Monoclinic Si5Se5S from first principles

Si5Se5S was modelled from Ge5Se6 (C2/m) by replacing 16.7% of the Se by S in an ordered pattern, then replacing Ge by Si.

Method
The geometry is from PBEsol (VASP, 500 eV cutoff) under symmetry constraints. Single-point runs followed with the hybrid HSE06 (VASP). Values from the machine-learned potential PET-OMAD-S follow a separate relaxation.

Computing times, on virtual CPUs of a shared Intel Xeon server
Method | k-points | One run
PBEsol (VASP) | 6×6×5 | 5.2 min on 1 CPU
HSE06 (VASP) | 6×6×6 | 36 min on 16 CPUs
PET-OMAD-S | n/a | under 1 s on 1 CPU
One run is the wall time to compute the 11-atom cell from scratch, at fixed geometry with those k-points, plus any analysis of its bands, orbitals and charges, which differs between methods. HSE06 (VASP) takes its exact exchange from every second k-point along each axis.

The formation energy's elemental references include the S8 molecule. HSE06 tends to make a metal's bands too wide and its moments too large, so a GGA is often nearer to measurement. The density of states is a broadened average over interpolated bands, and can be 20% or more from the value at the Fermi level itself.

Properties
Formation energy (eV/atom): PBEsol gives −0.122, PET-OMAD-S gives −0.149
Volume per atom (Å³): PBEsol gives 19.64, PET-OMAD-S gives 19.56
Bulk modulus (GPa): PET-OMAD-S gives 50
Density of states within 0.4 eV of E_F (states/eV per atom): PBEsol gives 0.32, HSE06 gives 0.26

It has no band gap in PBEsol, and the states at the Fermi level are mainly Se p and Si s. It has none in HSE06 either. r2SCAN in the program GPAW has no result, as its relaxation didn't settle in 14 steps.

Stability
At 0 K, PET-OMAD-S finds no imaginary vibration at the zone centre.

Structure
{"space_group": "Cm (No. 8)", "abc_angstrom": [6.411, 11.024, 6.493], "angles": [90, 109.72, 90], "sites": [["Si", "2a", 0.0042, 0, 0.9993], ["Si", "4b", 0.0001, 0.3265, 0.0044], ["Si", "4b", 0.0087, 0.1546, 0.5173], ["S", "2a", 0.2193, 0, 0.7471], ["Se", "2a", 0.7573, 0, 0.2439], ["Se", "4b", 0.2477, 0.1673, 0.2396], ["Se", "4b", 0.2531, 0.3323, 0.7435]]}